Relaxed structures: Si3CGe2

One point defect at a time was put into Si3CGe2: Si vacancy (next to 1 C); C-on-Ge antisite (site 1 of 2). The perfect cell has 24 atoms. Its lattice was held, and the atoms relaxed.

A neutral Si vacancy (next to 1 C) in Si3CGe2 (P3m1), 24-atom cell, relaxed in PBEsol (VASP):
{"group": "P3m1", "cell": {"a": 7.262, "c": 9.084}, "sites": [["C", "1a", 0, 0, 0.3982], ["C", "3d", 0.5054, 0.0107, 0.4264], ["Ge", "1b", "1/3", "2/3", 0.7344], ["Ge", "1c", "2/3", "1/3", 0.101], ["Ge", "3d", 0.1661, 0.3321, 0.1065], ["Ge", "3d", 0.2746, 0.1373, 0.7294], ["Si", "1b", "1/3", "2/3", 0.9942], ["Si", "1c", "2/3", "1/3", 0.3666], ["Si", "3d", 0.1578, 0.3156, 0.3697], ["Si", "3d", 0.3315, 0.1657, 0.9915], ["Si", "3d", 0.5051, 0.0103, 0.635]]}

A neutral C-on-Ge antisite (site 1 of 2) in Si3CGe2 (P3m1), 24-atom cell, relaxed in PBEsol (VASP):
{"group": "P3m1", "cell": {"a": 7.262, "c": 9.084}, "sites": [["C", "1a", 0, 0, 0.1024], ["C", "1b", "1/3", "2/3", 0.4317], ["C", "3d", 0.3276, 0.1638, 0.4111], ["Ge", "1c", "2/3", "1/3", 0.7245], ["Ge", "3d", 0.0007, 0.5004, 0.0989], ["Ge", "3d", 0.1618, 0.3235, 0.7474], ["Si", "1a", 0, 0, 0.3295], ["Si", "1b", "1/3", "2/3", 0.6468], ["Si", "1c", "2/3", "1/3", 0.9918], ["Si", "3d", 0.1448, 0.2895, 0.0159], ["Si", "3d", 0.3254, 0.1627, 0.6225], ["Si", "3d", 0.5004, 0.0007, 0.362]]}
